Relaxed structures: Hf3Zr2CN4

In Hf3Zr2CN4, one C atom in 5 was replaced by Si or P. All runs used one cell of 50 atoms, in which the atoms and the lattice relaxed.

Hf3Zr2CN4 (I4mm), relaxed in r2SCAN:
{"group": "I4mm", "cell": {"a": 3.235, "c": 22.89}, "sites": [["C", "2a", 0, 0, 0.3012], ["Hf", "2a", 0, 0, 0.0003], ["Hf", "2a", 0, 0, 0.3993], ["Hf", "2a", 0, 0, 0.5999], ["N", "2a", 0, 0, 0.0985], ["N", "2a", 0, 0, 0.5002], ["N", "2a", 0, 0, 0.6977], ["N", "2a", 0, 0, 0.9025], ["Zr", "2a", 0, 0, 0.2006], ["Zr", "2a", 0, 0, 0.7999]]}

Hf3Zr2CN4 (I4mm), relaxed in HSE06:
{"group": "I4mm", "cell": {"a": 3.227, "c": 22.833}, "sites": [["C", "2a", 0, 0, 0.3008], ["Hf", "2a", 0, 0, 0.0004], ["Hf", "2a", 0, 0, 0.3991], ["Hf", "2a", 0, 0, 0.6001], ["N", "2a", 0, 0, 0.0988], ["N", "2a", 0, 0, 0.5002], ["N", "2a", 0, 0, 0.698], ["N", "2a", 0, 0, 0.9022], ["Zr", "2a", 0, 0, 0.2007], ["Zr", "2a", 0, 0, 0.7997]]}

Si substituting for C in Hf3Zr2CN4 (I4mm), 1 in 5, relaxed in r2SCAN:
{"group": "I4", "cell": {"a": 7.28, "c": 23.061}, "sites": [["C", "8c", 0.1029, 0.7028, 0.7987], ["Hf", "2a", 0, 0, 0.0005], ["Hf", "2a", 0, 0, 0.1928], ["Hf", "2a", 0, 0, 0.5994], ["Hf", "8c", 0.1003, 0.6992, 0.0992], ["Hf", "8c", 0.1005, 0.6991, 0.5006], ["Hf", "8c", 0.1025, 0.6993, 0.7001], ["N", "2a", 0, 0, 0.0969], ["N", "2a", 0, 0, 0.5044], ["N", "2a", 0, 0, 0.697], ["N", "2a", 0, 0, 0.9029], ["N", "8c", 0.1006, 0.6999, 0.5998], ["N", "8c", 0.1006, 0.6996, 0.0014], ["N", "8c", 0.1012, 0.6952, 0.4037], ["N", "8c", 0.1013, 0.6949, 0.1961], ["Si", "2a", 0, 0, 0.2995], ["Zr", "2a", 0, 0, 0.4071], ["Zr", "2a", 0, 0, 0.8001], ["Zr", "8c", 0.1025, 0.6995, 0.9], ["Zr", "8c", 0.1056, 0.6838, 0.3001]]}

Si substituting for C in Hf3Zr2CN4 (I4mm), 1 in 5, relaxed in PBEsol:
{"group": "I4", "cell": {"a": 7.232, "c": 22.906}, "sites": [["C", "8c", 0.1035, 0.7025, 0.799], ["Hf", "2a", 0, 0, 0.0004], ["Hf", "2a", 0, 0, 0.1923], ["Hf", "2a", 0, 0, 0.5996], ["Hf", "8c", 0.1005, 0.6989, 0.0992], ["Hf", "8c", 0.1006, 0.6989, 0.5006], ["Hf", "8c", 0.1024, 0.6994, 0.6998], ["N", "2a", 0, 0, 0.0967], ["N", "2a", 0, 0, 0.5044], ["N", "2a", 0, 0, 0.6976], ["N", "2a", 0, 0, 0.9023], ["N", "8c", 0.1006, 0.6999, 0.5998], ["N", "8c", 0.1006, 0.6997, 0.0013], ["N", "8c", 0.1009, 0.696, 0.403], ["N", "8c", 0.1009, 0.6958, 0.1968], ["Si", "2a", 0, 0, 0.2997], ["Zr", "2a", 0, 0, 0.4076], ["Zr", "2a", 0, 0, 0.8001], ["Zr", "8c", 0.1024, 0.6995, 0.9003], ["Zr", "8c", 0.1058, 0.6831, 0.3001]]}

Si substituting for C in Hf3Zr2CN4 (I4mm), 1 in 5, relaxed in HSE06:
{"group": "I4", "cell": {"a": 7.261, "c": 23.005}, "sites": [["C", "8c", 0.1029, 0.7028, 0.7991], ["Hf", "2a", 0, 0, 0.0005], ["Hf", "2a", 0, 0, 0.1928], ["Hf", "2a", 0, 0, 0.5993], ["Hf", "8c", 0.1004, 0.6992, 0.5004], ["Hf", "8c", 0.1005, 0.6991, 0.0991], ["Hf", "8c", 0.1024, 0.6993, 0.7003], ["N", "2a", 0, 0, 0.0969], ["N", "2a", 0, 0, 0.5041], ["N", "2a", 0, 0, 0.6972], ["N", "2a", 0, 0, 0.9026], ["N", "8c", 0.1007, 0.6996, 0.0011], ["N", "8c", 0.1008, 0.6998, 0.5999], ["N", "8c", 0.1012, 0.6951, 0.1964], ["N", "8c", 0.1013, 0.695, 0.4033], ["Si", "2a", 0, 0, 0.2997], ["Zr", "2a", 0, 0, 0.4071], ["Zr", "2a", 0, 0, 0.8003], ["Zr", "8c", 0.1027, 0.6993, 0.8999], ["Zr", "8c", 0.1057, 0.6835, 0.3003]]}

P substituting for C in Hf3Zr2CN4 (I4mm), 1 in 5, relaxed in r2SCAN:
{"group": "I4", "cell": {"a": 7.276, "c": 23.023}, "sites": [["C", "8c", 0.1035, 0.7024, 0.5987], ["Hf", "2a", 0, 0, 0.3992], ["Hf", "2a", 0, 0, 0.8009], ["Hf", "2a", 0, 0, 0.9928], ["Hf", "8c", 0.1001, 0.6994, 0.8993], ["Hf", "8c", 0.1002, 0.6993, 0.3005], ["Hf", "8c", 0.1014, 0.7001, 0.5002], ["N", "2a", 0, 0, 0.3039], ["N", "2a", 0, 0, 0.497], ["N", "2a", 0, 0, 0.703], ["N", "2a", 0, 0, 0.8973], ["N", "8c", 0.1004, 0.697, 0.2032], ["N", "8c", 0.1005, 0.6967, 0.9967], ["N", "8c", 0.1006, 0.6995, 0.8014], ["N", "8c", 0.1006, 0.6999, 0.3998], ["P", "2a", 0, 0, 0.0992], ["Zr", "2a", 0, 0, 0.2068], ["Zr", "2a", 0, 0, 0.6002], ["Zr", "8c", 0.1012, 0.7004, 0.6999], ["Zr", "8c", 0.1057, 0.6846, 0.1003]]}

P substituting for C in Hf3Zr2CN4 (I4mm), 1 in 5, relaxed in PBEsol:
{"group": "I4", "cell": {"a": 7.229, "c": 22.873}, "sites": [["C", "8c", 0.1037, 0.7024, 0.5989], ["Hf", "2a", 0, 0, 0.3994], ["Hf", "2a", 0, 0, 0.8006], ["Hf", "2a", 0, 0, 0.9928], ["Hf", "8c", 0.1003, 0.6991, 0.8993], ["Hf", "8c", 0.1004, 0.6991, 0.3005], ["Hf", "8c", 0.1014, 0.7001, 0.4999], ["N", "2a", 0, 0, 0.3038], ["N", "2a", 0, 0, 0.4976], ["N", "2a", 0, 0, 0.7023], ["N", "2a", 0, 0, 0.8972], ["N", "8c", 0.1003, 0.6973, 0.2026], ["N", "8c", 0.1004, 0.6973, 0.9972], ["N", "8c", 0.1006, 0.6996, 0.8013], ["N", "8c", 0.1006, 0.6999, 0.3998], ["P", "2a", 0, 0, 0.0994], ["Zr", "2a", 0, 0, 0.2069], ["Zr", "2a", 0, 0, 0.6001], ["Zr", "8c", 0.1014, 0.7003, 0.7002], ["Zr", "8c", 0.1055, 0.6846, 0.1002]]}

P substituting for C in Hf3Zr2CN4 (I4mm), 1 in 5, relaxed in HSE06:
{"group": "I4", "cell": {"a": 7.257, "c": 22.962}, "sites": [["C", "8c", 0.1034, 0.7024, 0.799], ["Hf", "2a", 0, 0, 0.0007], ["Hf", "2a", 0, 0, 0.1929], ["Hf", "2a", 0, 0, 0.5991], ["Hf", "8c", 0.1001, 0.6993, 0.0992], ["Hf", "8c", 0.1001, 0.6994, 0.5002], ["Hf", "8c", 0.1014, 0.7, 0.7003], ["N", "2a", 0, 0, 0.0974], ["N", "2a", 0, 0, 0.5036], ["N", "2a", 0, 0, 0.6973], ["N", "2a", 0, 0, 0.9026], ["N", "8c", 0.1004, 0.6969, 0.4028], ["N", "8c", 0.1005, 0.6968, 0.197], ["N", "8c", 0.1006, 0.6995, 0.0011], ["N", "8c", 0.1008, 0.6998, 0.5999], ["P", "2a", 0, 0, 0.2994], ["Zr", "2a", 0, 0, 0.4067], ["Zr", "2a", 0, 0, 0.8003], ["Zr", "8c", 0.1013, 0.7003, 0.8998], ["Zr", "8c", 0.1058, 0.6844, 0.3005]]}
